Relaxed structures: FeBr4

In FeBr4, every Br atom was replaced by F or I. Each began in the structure of FeBr4, and the atoms and the lattice relaxed within its symmetry.

FeBr4 (I-42m), spin-polarized, relaxed in LDA (VASP):
{"group": "I-42m", "cell": {"a": 5.097, "c": 10.223}, "sites": [["Br", "8i", 0.2482, 0.2482, 0.3713], ["Fe", "2a", 0, 0, 0]]}

FeBr4 (I-42m), spin-polarized, relaxed in r2SCAN+rVV10 (our DFT code):
{"group": "I-42m", "cell": {"a": 5.306, "c": 10.53}, "sites": [["Br", "8i", 0.2487, 0.2487, 0.8735], ["Fe", "2a", 0, 0, 0]]}

FeF4 (I-42m), spin-polarized, unstable to distortion according to a learned potential, relaxed in r2SCAN+D3(BJ) (our DFT code) (doubtful: two programs disagree under rVV10):
{"group": "I-42m", "cell": {"a": 4.806, "c": 5.557}, "sites": [["F", "8i", 0.2387, 0.2387, 0.8974], ["Fe", "2a", 0, 0, 0]]}

FeF4 (I-42m), spin-polarized, unstable to distortion according to a learned potential, relaxed in rVV10 (our DFT code) (doubtful: two programs disagree under rVV10):
{"group": "I-42m", "cell": {"a": 4.846, "c": 5.658}, "sites": [["F", "8i", 0.24, 0.24, 0.8975], ["Fe", "2a", 0, 0, 0]]}

FeF4 (I-42m), spin-polarized, unstable to distortion according to a learned potential, relaxed in r2SCAN+rVV10 (our DFT code):
{"group": "I-42m", "cell": {"a": 4.753, "c": 5.494}, "sites": [["F", "8i", 0.2414, 0.2414, 0.8957], ["Fe", "2a", 0, 0, 0]]}

FeF4 (I-42m), spin-polarized, unstable to distortion according to a learned potential, relaxed in HSE06+D3(BJ) (our DFT code):
{"group": "I-42m", "cell": {"a": 4.95, "c": 5.768}, "sites": [["F", "8i", 0.2305, 0.2305, 0.9035], ["Fe", "2a", 0, 0, 0]]}

FeI4 (I-42m), spin-polarized, relaxed in LDA (VASP):
{"group": "I-42m", "cell": {"a": 5.513, "c": 10.939}, "sites": [["Fe", "2a", 0, 0, 0], ["I", "8i", 0.2445, 0.2445, 0.3713]]}

FeI4 (I-42m), spin-polarized, relaxed in r2SCAN+rVV10 (our DFT code):
{"group": "I-42m", "cell": {"a": 5.745, "c": 11.394}, "sites": [["Fe", "2a", 0, 0, 0], ["I", "8i", 0.2482, 0.2482, 0.3731]]}
